Relaxed structures: C6H6BIO2

Hydrostatic pressure was applied to C6H6BIO2. The atoms and the lattice relaxed at each pressure.

C6H6BIO2 (P-1), relaxed in HSE06+D3 (VASP):
{"group": "P-1", "cell": {"a": 4.867, "b": 7.197, "c": 11.134, "alpha": 93.42, "beta": 92.26, "gamma": 95.82}, "sites": [["B", "2i", 0.4854, 0.7815, 0.6118], ["C", "2i", 0.2772, 0.2867, 0.7084], ["C", "2i", 0.2939, 0.452, 0.6504], ["C", "2i", 0.3543, 0.4121, 0.2072], ["C", "2i", 0.3666, 0.5768, 0.1481], ["C", "2i", 0.4504, 0.2717, 0.8084], ["C", "2i", 0.4807, 0.6068, 0.6895], ["H", "2i", 0.101, 0.1563, 0.4007], ["H", "2i", 0.1286, 0.1706, 0.6764], ["H", "2i", 0.158, 0.4628, 0.5722], ["H", "2i", 0.2365, 0.5878, 0.0683], ["H", "2i", 0.2645, 0.9271, 0.5071], ["H", "2i", 0.4434, 0.1428, 0.8541], ["I", "2i", 0.0923, 0.1855, 0.1257], ["O", "2i", 0.2411, 0.8264, 0.5632], ["O", "2i", 0.2814, 0.1114, 0.4165]]}

C6H6BIO2 (P-1), relaxed in rVV10 (our DFT code):
{"group": "P-1", "cell": {"a": 4.86, "b": 7.1, "c": 10.913, "alpha": 94.87, "beta": 90.88, "gamma": 95.36}, "sites": [["B", "2i", 0.4829, 0.7758, 0.6117], ["C", "2i", 0.2704, 0.2761, 0.7129], ["C", "2i", 0.2869, 0.4427, 0.6531], ["C", "2i", 0.3504, 0.4191, 0.2071], ["C", "2i", 0.3609, 0.585, 0.1466], ["C", "2i", 0.4501, 0.2612, 0.8119], ["C", "2i", 0.4794, 0.6, 0.69], ["H", "2i", 0.1017, 0.1551, 0.3976], ["H", "2i", 0.1168, 0.159, 0.6831], ["H", "2i", 0.1464, 0.4532, 0.5756], ["H", "2i", 0.2258, 0.5956, 0.0674], ["H", "2i", 0.2646, 0.9187, 0.5023], ["H", "2i", 0.4441, 0.1311, 0.8586], ["I", "2i", 0.0793, 0.1849, 0.1236], ["O", "2i", 0.2379, 0.8152, 0.5586], ["O", "2i", 0.2842, 0.1083, 0.4127]]}

C6H6BIO2 (P-1), relaxed in r2SCAN+D3(BJ) (our DFT code):
{"group": "P-1", "cell": {"a": 4.844, "b": 7.138, "c": 10.952, "alpha": 94.6, "beta": 90.58, "gamma": 95.59}, "sites": [["B", "2i", 0.4832, 0.7778, 0.6104], ["C", "2i", 0.2735, 0.2805, 0.7085], ["C", "2i", 0.291, 0.4463, 0.6499], ["C", "2i", 0.3536, 0.4166, 0.2096], ["C", "2i", 0.3657, 0.5815, 0.1499], ["C", "2i", 0.4484, 0.2659, 0.8077], ["C", "2i", 0.4801, 0.6025, 0.6878], ["H", "2i", 0.1049, 0.1533, 0.398], ["H", "2i", 0.1227, 0.164, 0.6776], ["H", "2i", 0.154, 0.457, 0.5725], ["H", "2i", 0.2342, 0.5918, 0.0708], ["H", "2i", 0.2651, 0.9185, 0.5038], ["H", "2i", 0.4406, 0.1369, 0.8538], ["I", "2i", 0.0882, 0.186, 0.1269], ["O", "2i", 0.239, 0.8164, 0.5592], ["O", "2i", 0.2847, 0.1078, 0.4144]]}

C6H6BIO2 (P-1), at 0.5 GPa, relaxed in HSE06+D3 (VASP):
{"group": "P-1", "cell": {"a": 4.813, "b": 7.098, "c": 10.878, "alpha": 94.78, "beta": 91.16, "gamma": 95.0}, "sites": [["B", "2i", 0.4871, 0.7797, 0.611], ["C", "2i", 0.2791, 0.2832, 0.7106], ["C", "2i", 0.2952, 0.4486, 0.6513], ["C", "2i", 0.3474, 0.4131, 0.2065], ["C", "2i", 0.3583, 0.5783, 0.1465], ["C", "2i", 0.4563, 0.2688, 0.8106], ["C", "2i", 0.4845, 0.6046, 0.6896], ["H", "2i", 0.0969, 0.1535, 0.4], ["H", "2i", 0.1277, 0.1666, 0.6796], ["H", "2i", 0.1562, 0.4591, 0.5731], ["H", "2i", 0.2255, 0.5886, 0.0664], ["H", "2i", 0.2655, 0.9213, 0.5022], ["H", "2i", 0.4504, 0.1395, 0.8571], ["I", "2i", 0.085, 0.1836, 0.1238], ["O", "2i", 0.2417, 0.8201, 0.559], ["O", "2i", 0.2803, 0.1078, 0.4142]]}

C6H6BIO2 (P-1), at 0.5 GPa, relaxed in rVV10 (our DFT code):
{"group": "P-1", "cell": {"a": 4.815, "b": 7.021, "c": 10.736, "alpha": 84.45, "beta": 89.99, "gamma": 84.88}, "sites": [["B", "2i", 0.4809, 0.2267, 0.611], ["C", "2i", 0.2659, 0.7301, 0.7133], ["C", "2i", 0.2824, 0.5622, 0.6531], ["C", "2i", 0.3503, 0.5766, 0.2073], ["C", "2i", 0.3602, 0.4091, 0.1468], ["C", "2i", 0.4487, 0.7458, 0.8118], ["C", "2i", 0.4775, 0.404, 0.6896], ["H", "2i", 0.1015, 0.8458, 0.3971], ["H", "2i", 0.1097, 0.8477, 0.6841], ["H", "2i", 0.1395, 0.5513, 0.5759], ["H", "2i", 0.2231, 0.3981, 0.0676], ["H", "2i", 0.2644, 0.0854, 0.4987], ["H", "2i", 0.4436, 0.8774, 0.8584], ["I", "2i", 0.0783, 0.813, 0.1226], ["O", "2i", 0.2358, 0.1901, 0.5554], ["O", "2i", 0.2859, 0.8938, 0.4108]]}

C6H6BIO2 (P-1), at 0.5 GPa, relaxed in r2SCAN+D3(BJ) (our DFT code):
{"group": "P-1", "cell": {"a": 4.799, "b": 7.039, "c": 10.743, "alpha": 84.58, "beta": 89.69, "gamma": 84.66}, "sites": [["B", "2i", 0.481, 0.2246, 0.6101], ["C", "2i", 0.2674, 0.7265, 0.7092], ["C", "2i", 0.2851, 0.559, 0.6504], ["C", "2i", 0.3531, 0.5786, 0.2093], ["C", "2i", 0.3646, 0.4115, 0.1497], ["C", "2i", 0.4464, 0.7423, 0.8079], ["C", "2i", 0.4779, 0.4017, 0.6878], ["H", "2i", 0.1048, 0.8475, 0.3972], ["H", "2i", 0.1131, 0.8434, 0.6791], ["H", "2i", 0.1452, 0.5475, 0.5732], ["H", "2i", 0.2304, 0.4007, 0.0706], ["H", "2i", 0.2648, 0.0852, 0.5003], ["H", "2i", 0.4396, 0.8731, 0.8538], ["I", "2i", 0.0861, 0.8119, 0.1251], ["O", "2i", 0.2367, 0.1886, 0.5562], ["O", "2i", 0.2864, 0.8943, 0.4122]]}

C6H6BIO2 (P-1), at 1 GPa, relaxed in HSE06+D3 (VASP):
{"group": "P-1", "cell": {"a": 4.779, "b": 7.016, "c": 10.705, "alpha": 95.39, "beta": 90.46, "gamma": 95.06}, "sites": [["B", "2i", 0.4834, 0.7777, 0.611], ["C", "2i", 0.2698, 0.2769, 0.7114], ["C", "2i", 0.2862, 0.4443, 0.6521], ["C", "2i", 0.3487, 0.4178, 0.2065], ["C", "2i", 0.3586, 0.5853, 0.1472], ["C", "2i", 0.4521, 0.2608, 0.8102], ["C", "2i", 0.4799, 0.601, 0.6898], ["H", "2i", 0.0983, 0.1531, 0.3995], ["H", "2i", 0.1139, 0.1602, 0.6813], ["H", "2i", 0.1437, 0.4558, 0.5746], ["H", "2i", 0.2223, 0.5966, 0.0676], ["H", "2i", 0.2646, 0.9187, 0.4997], ["H", "2i", 0.4473, 0.1295, 0.856], ["I", "2i", 0.0837, 0.1861, 0.1224], ["O", "2i", 0.2382, 0.8163, 0.557], ["O", "2i", 0.2828, 0.1061, 0.4122]]}

C6H6BIO2 (P-1), at 1 GPa, relaxed in rVV10 (our DFT code):
{"group": "P-1", "cell": {"a": 4.778, "b": 6.969, "c": 10.591, "alpha": 84.04, "beta": 89.3, "gamma": 84.98}, "sites": [["B", "2i", 0.4789, 0.2285, 0.6106], ["C", "2i", 0.2633, 0.7349, 0.7135], ["C", "2i", 0.279, 0.5658, 0.6533], ["C", "2i", 0.3499, 0.5736, 0.2074], ["C", "2i", 0.3585, 0.4047, 0.1469], ["C", "2i", 0.4493, 0.7513, 0.8116], ["C", "2i", 0.4759, 0.4068, 0.6894], ["H", "2i", 0.1016, 0.8466, 0.3968], ["H", "2i", 0.1054, 0.8529, 0.6849], ["H", "2i", 0.1338, 0.5545, 0.5763], ["H", "2i", 0.2193, 0.3935, 0.0679], ["H", "2i", 0.2642, 0.0883, 0.4959], ["H", "2i", 0.4458, 0.8841, 0.8578], ["I", "2i", 0.0776, 0.8116, 0.1217], ["O", "2i", 0.2339, 0.1939, 0.553], ["O", "2i", 0.2875, 0.8954, 0.4092]]}

C6H6BIO2 (P-1), at 1 GPa, relaxed in r2SCAN+D3(BJ) (our DFT code):
{"group": "P-1", "cell": {"a": 4.76, "b": 6.976, "c": 10.584, "alpha": 84.04, "beta": 88.95, "gamma": 84.82}, "sites": [["B", "2i", 0.4793, 0.2263, 0.6098], ["C", "2i", 0.2641, 0.7314, 0.7097], ["C", "2i", 0.2815, 0.5626, 0.6506], ["C", "2i", 0.3525, 0.5754, 0.2092], ["C", "2i", 0.363, 0.4068, 0.1497], ["C", "2i", 0.4463, 0.7481, 0.8079], ["C", "2i", 0.4765, 0.4046, 0.6878], ["H", "2i", 0.1044, 0.8484, 0.3968], ["H", "2i", 0.1075, 0.8487, 0.6801], ["H", "2i", 0.1393, 0.5506, 0.5737], ["H", "2i", 0.2267, 0.3956, 0.0707], ["H", "2i", 0.2647, 0.0881, 0.4975], ["H", "2i", 0.4408, 0.8802, 0.8535], ["I", "2i", 0.0849, 0.8107, 0.1238], ["O", "2i", 0.2351, 0.1923, 0.5539], ["O", "2i", 0.2877, 0.8962, 0.4105]]}

C6H6BIO2 (P-1), at 1.5 GPa, relaxed in HSE06+D3 (VASP):
{"group": "P-1", "cell": {"a": 4.745, "b": 6.959, "c": 10.563, "alpha": 84.08, "beta": 89.81, "gamma": 85.06}, "sites": [["B", "2i", 0.4821, 0.2238, 0.6106], ["C", "2i", 0.2666, 0.7272, 0.7122], ["C", "2i", 0.2828, 0.5589, 0.6525], ["C", "2i", 0.3477, 0.5798, 0.2065], ["C", "2i", 0.3569, 0.4112, 0.147], ["C", "2i", 0.4519, 0.7437, 0.8105], ["C", "2i", 0.4788, 0.4015, 0.6897], ["H", "2i", 0.0978, 0.8477, 0.3993], ["H", "2i", 0.1086, 0.8442, 0.6828], ["H", "2i", 0.1381, 0.5472, 0.5753], ["H", "2i", 0.2185, 0.3998, 0.0675], ["H", "2i", 0.2646, 0.0841, 0.497], ["H", "2i", 0.4481, 0.8759, 0.8564], ["I", "2i", 0.0818, 0.8134, 0.1216], ["O", "2i", 0.2368, 0.1874, 0.5546], ["O", "2i", 0.2836, 0.8957, 0.4108]]}

C6H6BIO2 (P-1), at 1.5 GPa, relaxed in rVV10 (our DFT code):
{"group": "P-1", "cell": {"a": 4.748, "b": 6.926, "c": 10.474, "alpha": 83.65, "beta": 88.75, "gamma": 85.1}, "sites": [["B", "2i", 0.4775, 0.2298, 0.6102], ["C", "2i", 0.261, 0.7383, 0.7139], ["C", "2i", 0.2763, 0.5684, 0.6534], ["C", "2i", 0.3495, 0.5713, 0.2074], ["C", "2i", 0.3573, 0.4015, 0.147], ["C", "2i", 0.4493, 0.7552, 0.8116], ["C", "2i", 0.4748, 0.4089, 0.6892], ["H", "2i", 0.1014, 0.8565, 0.6857], ["H", "2i", 0.1015, 0.8472, 0.3966], ["H", "2i", 0.1293, 0.5567, 0.5767], ["H", "2i", 0.2166, 0.39, 0.068], ["H", "2i", 0.2643, 0.0904, 0.4937], ["H", "2i", 0.4469, 0.8889, 0.8575], ["I", "2i", 0.0768, 0.8106, 0.1211], ["O", "2i", 0.2327, 0.1968, 0.551], ["O", "2i", 0.2887, 0.8968, 0.408]]}

C6H6BIO2 (P-1), at 1.5 GPa, relaxed in r2SCAN+D3(BJ) (our DFT code):
{"group": "P-1", "cell": {"a": 4.731, "b": 6.914, "c": 10.465, "alpha": 83.63, "beta": 88.47, "gamma": 85.02}, "sites": [["B", "2i", 0.4782, 0.2278, 0.6095], ["C", "2i", 0.2609, 0.7356, 0.7109], ["C", "2i", 0.2783, 0.5658, 0.6513], ["C", "2i", 0.3515, 0.5726, 0.209], ["C", "2i", 0.3614, 0.4028, 0.1493], ["C", "2i", 0.4461, 0.7529, 0.8086], ["C", "2i", 0.4756, 0.4071, 0.6879], ["H", "2i", 0.1022, 0.8531, 0.6821], ["H", "2i", 0.1039, 0.8483, 0.3969], ["H", "2i", 0.1339, 0.5533, 0.5747], ["H", "2i", 0.2232, 0.3913, 0.0703], ["H", "2i", 0.2647, 0.0901, 0.4953], ["H", "2i", 0.4413, 0.8861, 0.8542], ["I", "2i", 0.0833, 0.8097, 0.123], ["O", "2i", 0.234, 0.1953, 0.5519], ["O", "2i", 0.2885, 0.8972, 0.4095]]}
